Tetragonal Ba2Pt3AuSn4 from first principles

Ba2Pt3AuSn4 was built from Ba2Pt3AgSn4 (P-4m2) by replacing Ag by Au.

r2SCAN: meta-GGA DFT (our DFT code), gave the structure
PBEsol: plane-wave DFT (our DFT code), relaxed for itself
r2SCAN+D3(BJ)+SOC: meta-GGA DFT (our DFT code), relaxed for itself
HSEsol+SOC: hybrid DFT (our DFT code), relaxed for itself

Computing times, on virtual CPUs of a shared AMD EPYC server
Method | k-points | One run
r2SCAN (our DFT code) | 7×7×3 | 1.7 min on 1 CPU
r2SCAN (GPAW) | 7×7×3 | not given
PBEsol (our DFT code) | 7×7×3 | 56 s on 1 CPU
r2SCAN+D3(BJ)+SOC (our DFT code) | 7×7×3 | 1.9 min on 2 CPUs
HSE06 (our DFT code) | 7×7×3 | 78 s on 8 CPUs
HSEsol+SOC (our DFT code) | 7×7×3 | 4.2 min on 16 CPUs
One run is the wall time to compute the 10-atom cell from scratch, at fixed geometry with those k-points, plus any analysis of its bands, orbitals and charges, which differs between methods.

A machine-learned potential finds that this structure, once disturbed, distorts and gains at least 7 meV per atom. HSEsol+SOC tends to make a metal's bands too wide and its moments too large, so a GGA is often nearer to measurement. HSEsol is HSE06's screened hybrid on PBEsol in place of PBE. The density of states is a broadened average over interpolated bands, and can be 20% or more from the value at the Fermi level itself.

The crystal is tetragonal, P-4m2 (No. 115), with a = 4.810 Å, c = 10.674 Å. Its sites are Au 1b (1/2, 1/2, 0); Sn 1c (1/2, 1/2, 1/2), 1d (0, 0, 1/2), 2g (1/2, 0, 0.1257); Ba 2g (0, 1/2, 0.2478); Pt 1a (0, 0, 0), 2g (1/2, 0, 0.3793).

Method | Formation energy (eV/atom) | Volume per atom (Å³) | Density of states at E_F (states/eV per atom) | Highest phonon at Γ (cm⁻¹)
r2SCAN | −0.811 | 24.69 | 0.46 | n/a
PBEsol | −0.771 | 24.04 | 0.49 | 174
r2SCAN+D3(BJ)+SOC | −0.792 | 24.16 | 0.45 | n/a
HSEsol+SOC | n/a | 23.71 | 0.39 | n/a

It has no band gap in r2SCAN. It has none in HSE06 or HSEsol+SOC either.

At 0 K, PBEsol finds it unstable, with imaginary vibration at the zone centre (down to 33i cm⁻¹).